Computed properties of TaNbW2Mo2 (Aem2)

TaNbW2Mo2 was built from TaWMo (Fmm2; itself made from Mo by substitution) by making a 2 + 2 superlattice of Ta and Nb (100) planes (on the ordered crystal's own axes).

How was it computed?
LDA: plane-wave DFT (VASP), gave the structure
SevenNet-l3i5: machine-learned potential, relaxed for itself

Computing times, on virtual CPUs of a shared server
Method | k-points | One run
LDA (VASP) | 7×5×7 | 3 min on 4 CPUs
r2SCAN+rVV10 (VASP) | 7×5×7 | 3.9 min on 6 CPUs
SevenNet-l3i5 | n/a | under 1 s on 1 CPU
One run is the wall time to compute the 12-atom cell from scratch, at fixed geometry with those k-points, plus any analysis of its bands, orbitals and charges, which differs between methods.

The density of states is a broadened average over interpolated bands, and can be 20% or more from the value at the Fermi level itself. The k-mesh alone can make changes of about 3% in the density of states, so its trend here is hardly resolved.

Where are the atoms?
The crystal is orthorhombic (Aem2). Its primitive cell in fractional coordinates:
a, b, c = 4.492, 6.328, 7.063 Å; α, β, γ = 90°, 108.54°, 90°
Mo 0.0026 0.9999 0.0051
Mo 0.002 0.5001 0.004
Mo 0.5026 0.2501 0.0051
Mo 0.502 0.7499 0.004
Nb 0.3338 0.0009 0.6676
Nb 0.8338 0.2491 0.6676
Ta 0.3337 0.4992 0.6675
Ta 0.8337 0.7508 0.6675
W 0.6637 0 0.3274
W 0.6642 0.5 0.3284
W 0.1637 0.25 0.3274
W 0.1642 0.75 0.3284

What does the calculation predict?
Property | Method and value
Formation energy (eV/atom) | LDA gives −0.082, SevenNet-l3i5 gives −0.110
Volume per atom (Å³) | LDA gives 15.86, SevenNet-l3i5 gives 16.74
Bulk modulus (GPa) | SevenNet-l3i5 gives 253
Density of states within 0.4 eV of E_F (states/eV per atom) | LDA gives 0.52

It has no band gap in LDA.

What is known of its stability?
At 0 K, SevenNet-l3i5 finds no imaginary vibration in a supercell of 48 atoms.